Relaxed structures: PH2F3

Hydrostatic pressure was applied to PH2F3. The atoms and the lattice relaxed at each pressure.

PH2F3 (Cmcm), relaxed in HSE06+D3 (VASP) (doubtful: two programs disagree under rVV10):
{"group": "Cmcm", "cell": {"a": 5.767, "b": 7.894, "c": 6.164}, "sites": [["F", "4c", 0, 0.3845, 0.75], ["F", "8f", 0, 0.1872, 0.0158], ["H", "8g", 0.2141, 0.1084, 0.75], ["P", "4c", 0, 0.187, 0.75]]}

PH2F3 (Cmcm), relaxed in rVV10 (our DFT code) (doubtful: two programs disagree under rVV10):
{"group": "Cmcm", "cell": {"a": 5.659, "b": 7.737, "c": 6.122}, "sites": [["F", "4c", 0, 0.3922, 0.75], ["F", "8f", 0, 0.1872, 0.0241], ["H", "8g", 0.221, 0.1071, 0.75], ["P", "4c", 0, 0.1865, 0.75]]}

PH2F3 (Cmcm), relaxed in r2SCAN+D3(BJ) (our DFT code) (doubtful: two programs disagree under rVV10):
{"group": "Cmcm", "cell": {"a": 5.46, "b": 8.097, "c": 6.053}, "sites": [["F", "4c", 0, 0.3712, 0.75], ["F", "8f", 0, 0.1788, 0.0216], ["H", "8g", 0.2258, 0.1011, 0.75], ["P", "4c", 0, 0.1785, 0.75]]}

PH2F3 (Cmcm), relaxed in optB88-vdW (VASP):
{"group": "Cmcm", "cell": {"a": 5.59, "b": 7.713, "c": 6.079}, "sites": [["F", "4c", 0, 0.3903, 0.75], ["F", "8f", 0, 0.1861, 0.0251], ["H", "8g", 0.2226, 0.1052, 0.75], ["P", "4c", 0, 0.1847, 0.75]]}

PH2F3 (Cmcm), relaxed in optPBE-vdW (VASP):
{"group": "Cmcm", "cell": {"a": 5.728, "b": 7.823, "c": 6.161}, "sites": [["F", "4c", 0, 0.39, 0.75], ["F", "8f", 0, 0.1874, 0.0218], ["H", "8g", 0.2176, 0.1082, 0.75], ["P", "4c", 0, 0.1869, 0.75]]}

PH2F3 (Cmcm), relaxed in PBEsol+D3 (SIESTA):
{"group": "Cmcm", "cell": {"a": 5.647, "b": 7.338, "c": 5.95}, "sites": [["F", "4c", 0, 0.4056, 0.75], ["F", "8f", 0, 0.1899, 0.0328], ["H", "8g", 0.2266, 0.1035, 0.75], ["P", "4c", 0, 0.1867, 0.75]]}

PH2F3 (Cmcm), at 0.5 GPa, relaxed in HSE06+D3 (VASP):
{"group": "Cmcm", "cell": {"a": 5.684, "b": 7.787, "c": 6.097}, "sites": [["F", "4c", 0, 0.3867, 0.75], ["F", "8f", 0, 0.1871, 0.0188], ["H", "8g", 0.2169, 0.1068, 0.75], ["P", "4c", 0, 0.1865, 0.75]]}

PH2F3 (Cmcm), at 0.5 GPa, relaxed in rVV10 (our DFT code):
{"group": "Cmcm", "cell": {"a": 5.612, "b": 7.631, "c": 6.077}, "sites": [["F", "4c", 0, 0.3951, 0.75], ["F", "8f", 0, 0.1876, 0.0263], ["H", "8g", 0.2227, 0.1061, 0.75], ["P", "4c", 0, 0.1865, 0.75]]}

PH2F3 (Cmcm), at 0.5 GPa, relaxed in r2SCAN+D3(BJ) (our DFT code) (doubtful: it relaxed to a cell whose proportions differ from the given one's by over 8%):
{"group": "Cmcm", "cell": {"a": 5.387, "b": 7.986, "c": 6.003}, "sites": [["F", "4c", 0, 0.3736, 0.75], ["F", "8f", 0, 0.1789, 0.0238], ["H", "8g", 0.2288, 0.1001, 0.75], ["P", "4c", 0, 0.1782, 0.75]]}

PH2F3 (Cmcm), at 0.5 GPa, relaxed in optB88-vdW (VASP):
{"group": "Cmcm", "cell": {"a": 5.545, "b": 7.623, "c": 6.04}, "sites": [["F", "4c", 0, 0.3927, 0.75], ["F", "8f", 0, 0.1864, 0.0269], ["H", "8g", 0.2242, 0.1044, 0.75], ["P", "4c", 0, 0.1846, 0.75]]}

PH2F3 (Cmcm), at 0.5 GPa, relaxed in PBEsol+D3 (SIESTA):
{"group": "Cmcm", "cell": {"a": 5.622, "b": 7.233, "c": 5.924}, "sites": [["F", "4c", 0, 0.4089, 0.75], ["F", "8f", 0, 0.1905, 0.034], ["H", "8g", 0.2276, 0.103, 0.75], ["P", "4c", 0, 0.1868, 0.75]]}

PH2F3 (Cmcm), at 1 GPa, relaxed in HSE06+D3 (VASP):
{"group": "Cmcm", "cell": {"a": 5.63, "b": 7.69, "c": 6.046}, "sites": [["F", "4c", 0, 0.3887, 0.75], ["F", "8f", 0, 0.187, 0.021], ["H", "8g", 0.2188, 0.1054, 0.75], ["P", "4c", 0, 0.186, 0.75]]}

PH2F3 (Cmcm), at 1 GPa, relaxed in rVV10 (our DFT code):
{"group": "Cmcm", "cell": {"a": 5.543, "b": 7.592, "c": 6.04}, "sites": [["F", "4c", 0, 0.395, 0.75], ["F", "8f", 0, 0.1868, 0.0279], ["H", "8g", 0.2253, 0.1046, 0.75], ["P", "4c", 0, 0.1853, 0.75]]}

PH2F3 (Cmcm), at 1 GPa, relaxed in r2SCAN+D3(BJ) (our DFT code) (doubtful: it relaxed to a cell whose proportions differ from the given one's by over 8%):
{"group": "Cmcm", "cell": {"a": 5.33, "b": 7.91, "c": 5.965}, "sites": [["F", "4c", 0, 0.3752, 0.75], ["F", "8f", 0, 0.1789, 0.0256], ["H", "8g", 0.231, 0.0992, 0.75], ["P", "4c", 0, 0.178, 0.75]]}

PH2F3 (Cmcm), at 1 GPa, relaxed in optB88-vdW (VASP):
{"group": "Cmcm", "cell": {"a": 5.5, "b": 7.562, "c": 6.007}, "sites": [["F", "4c", 0, 0.394, 0.75], ["F", "8f", 0, 0.1864, 0.0284], ["H", "8g", 0.226, 0.1036, 0.75], ["P", "4c", 0, 0.1843, 0.75]]}

PH2F3 (Cmcm), at 1 GPa, relaxed in PBEsol+D3 (SIESTA):
{"group": "Cmcm", "cell": {"a": 5.571, "b": 7.208, "c": 5.895}, "sites": [["F", "4c", 0, 0.4089, 0.75], ["F", "8f", 0, 0.1901, 0.0354], ["H", "8g", 0.2294, 0.1019, 0.75], ["P", "4c", 0, 0.186, 0.75]]}

PH2F3 (Cmcm), at 1.5 GPa, relaxed in HSE06+D3 (VASP):
{"group": "Cmcm", "cell": {"a": 5.578, "b": 7.618, "c": 6.006}, "sites": [["F", "4c", 0, 0.3903, 0.75], ["F", "8f", 0, 0.187, 0.0228], ["H", "8g", 0.2207, 0.1045, 0.75], ["P", "4c", 0, 0.1856, 0.75]]}

PH2F3 (Cmcm), at 1.5 GPa, relaxed in rVV10 (our DFT code):
{"group": "Cmcm", "cell": {"a": 5.522, "b": 7.501, "c": 6.009}, "sites": [["F", "4c", 0, 0.398, 0.75], ["F", "8f", 0, 0.1876, 0.0294], ["H", "8g", 0.226, 0.1043, 0.75], ["P", "4c", 0, 0.1857, 0.75]]}

PH2F3 (Cmcm), at 1.5 GPa, relaxed in r2SCAN+D3(BJ) (our DFT code) (doubtful: it relaxed to a cell whose proportions differ from the given one's by over 8%):
{"group": "Cmcm", "cell": {"a": 5.283, "b": 7.847, "c": 5.933}, "sites": [["F", "4c", 0, 0.3766, 0.75], ["F", "8f", 0, 0.1789, 0.0271], ["H", "8g", 0.2329, 0.0985, 0.75], ["P", "4c", 0, 0.1777, 0.75]]}

PH2F3 (Cmcm), at 1.5 GPa, relaxed in optB88-vdW (VASP):
{"group": "Cmcm", "cell": {"a": 5.465, "b": 7.504, "c": 5.979}, "sites": [["F", "4c", 0, 0.3954, 0.75], ["F", "8f", 0, 0.1865, 0.0297], ["H", "8g", 0.2273, 0.1029, 0.75], ["P", "4c", 0, 0.1841, 0.75]]}

PH2F3 (Cmcm), at 1.5 GPa, relaxed in PBEsol+D3 (SIESTA):
{"group": "Cmcm", "cell": {"a": 5.538, "b": 7.137, "c": 5.875}, "sites": [["F", "4c", 0, 0.411, 0.75], ["F", "8f", 0, 0.1906, 0.0364], ["H", "8g", 0.2307, 0.1014, 0.75], ["P", "4c", 0, 0.186, 0.75]]}

PH2F3 (Cmcm), at 2 GPa, relaxed in HSE06+D3 (VASP) (doubtful: two programs disagree under rVV10):
{"group": "Cmcm", "cell": {"a": 5.537, "b": 7.554, "c": 5.971}, "sites": [["F", "4c", 0, 0.3919, 0.75], ["F", "8f", 0, 0.1871, 0.0244], ["H", "8g", 0.2222, 0.1036, 0.75], ["P", "4c", 0, 0.1854, 0.75]]}

PH2F3 (Cmcm), at 2 GPa, relaxed in rVV10 (our DFT code) (doubtful: two programs disagree under rVV10):
{"group": "Cmcm", "cell": {"a": 5.49, "b": 7.445, "c": 5.982}, "sites": [["F", "4c", 0, 0.3993, 0.75], ["F", "8f", 0, 0.1877, 0.0306], ["H", "8g", 0.2272, 0.1036, 0.75], ["P", "4c", 0, 0.1855, 0.75]]}

PH2F3 (Cmcm), at 2 GPa, relaxed in r2SCAN+D3(BJ) (our DFT code) (doubtful: it relaxed to a cell whose proportions differ from the given one's by over 8%):
{"group": "Cmcm", "cell": {"a": 5.241, "b": 7.796, "c": 5.905}, "sites": [["F", "4c", 0, 0.3775, 0.75], ["F", "8f", 0, 0.1788, 0.0284], ["H", "8g", 0.2347, 0.0978, 0.75], ["P", "4c", 0, 0.1774, 0.75]]}

PH2F3 (Cmcm), at 2 GPa, relaxed in optB88-vdW (VASP):
{"group": "Cmcm", "cell": {"a": 5.428, "b": 7.458, "c": 5.954}, "sites": [["F", "4c", 0, 0.3963, 0.75], ["F", "8f", 0, 0.1864, 0.0308], ["H", "8g", 0.2287, 0.1022, 0.75], ["P", "4c", 0, 0.1837, 0.75]]}

PH2F3 (Cmcm), at 2 GPa, relaxed in optPBE-vdW (VASP):
{"group": "Cmcm", "cell": {"a": 5.538, "b": 7.532, "c": 6.014}, "sites": [["F", "4c", 0, 0.3967, 0.75], ["F", "8f", 0, 0.1876, 0.0284], ["H", "8g", 0.2244, 0.1046, 0.75], ["P", "4c", 0, 0.1857, 0.75]]}

PH2F3 (Cmcm), at 2 GPa, relaxed in PBEsol+D3 (SIESTA):
{"group": "Cmcm", "cell": {"a": 5.509, "b": 7.099, "c": 5.857}, "sites": [["F", "4c", 0, 0.4115, 0.75], ["F", "8f", 0, 0.1902, 0.0372], ["H", "8g", 0.2319, 0.1005, 0.75], ["P", "4c", 0, 0.1853, 0.75]]}
